Monoclinic Li5VO5 from first principles

The starting structure is that of Li5NbO5 (C2/c), with Nb replaced by V.

Method
VASP relaxed the atoms and the lattice in PBE+U, with PBE PAW potentials (Li_sv, O, V_pv), a 520 eV cutoff, Gaussian smearing of 0.05 eV, U = 3.25 eV on V d and 5×5×3 k-points along the computed cell's own vectors. r2SCAN was run once at that geometry, with no U, from the same starting spins. The spins are collinear and spin–orbit coupling is left out, so no moment has an orbital part. An atom's moment is the part within a sphere round it, so the atoms' moments needn't add up to the cell's.

Computing times, on virtual CPUs of a shared Intel Xeon server
Method | k-points | Work | Runs | Total CPU time
PBE+U (VASP) | 5×5×3 | 1 cell of 22 atoms, relaxed | 4 | 52 min
r2SCAN (VASP) | 5×5×3 | 1 cell of 22 atoms, fixed geometry | 1 | 43 min
A total includes any relaxation, mostly from another method's geometry, and further runs for band edges, spin states, other properties or references, whose cells and meshes can differ.

The PBE+U formation energy is against the pure elements, each relaxed by the same method but with no U on V. It includes the fitted corrections of Wang et al. (2021) that the Materials Project uses: −0.687 eV for each O and −1.700 eV for each V. In a test on known compounds, such values lay typically 0.05 eV per atom from measured enthalpies, and over 0.18 in one case of ten. It doesn't show whether the crystal is stable against other compounds.

Structure
The crystal is monoclinic (C2/c). Its 22-atom cell in JSON:
{"lattice_angstrom": [[2.7884, -4.509, 0.0043], [2.7884, 4.509, 0.0043], [-2.1989, 0.0, 8.5343]], "species": ["Li", "Li", "Li", "Li", "Li", "Li", "Li", "Li", "Li", "Li", "O", "O", "O", "O", "O", "O", "O", "O", "O", "O", "V", "V"], "fractional": [[0.0351, 0.6989, 0.4382], [0.7734, 0.5541, 0.0481], [0.3364, 0.6636, 0.25], [0.6989, 0.0351, 0.9382], [0.5541, 0.7734, 0.5481], [0.4459, 0.2266, 0.4519], [0.3011, 0.9649, 0.0618], [0.6636, 0.3364, 0.75], [0.2266, 0.4459, 0.9519], [0.9649, 0.3011, 0.5618], [0.9822, 0.3214, 0.1112], [0.2005, 0.4208, 0.4078], [0.3214, 0.9822, 0.6112], [0.4208, 0.2005, 0.9078], [0.1052, 0.8948, 0.25], [0.8948, 0.1052, 0.75], [0.5792, 0.7995, 0.0922], [0.6786, 0.0178, 0.3888], [0.7995, 0.5792, 0.5922], [0.0178, 0.6786, 0.8888], [0.91, 0.09, 0.25], [0.09, 0.91, 0.75]]}

Spin moments in μB, in the same order of atoms:
PBE+U: 0.00 0.00 0.00 0.00 0.00 0.00 0.00 0.00 0.00 0.00 0.00 0.00 0.00 0.00 0.00 0.00 0.00 0.00 0.00 0.00 0.00 0.00
r2SCAN: 0.00 0.00 0.00 0.00 0.00 0.00 0.00 0.00 0.00 0.00 0.00 0.00 0.00 0.00 0.00 0.00 0.00 0.00 0.00 0.00 0.00 0.00

Results
Net spin moment of the 22-atom cell: PBE+U gives 0.00 μB, r2SCAN gives 0.00 μB
Formation energy: PBE+U gives −2.359 eV/atom
Volume: PBE+U gives 9.76 Å³ per atom

In PBE+U the state given has no atom with a moment of 0.1 μB or more, and a gap at the computed k-points. Its spins started with sizes of 3 μB on V. The crystal was first relaxed from a start with parallel spins, and one other pattern of signs was then tried at that geometry. That ended with much the same moments as the first. An order that wasn't tried may lie lower. The relaxation kept the symmetry of the atoms and their starting spins. Any distortions of under 0.02 Å were then averaged out.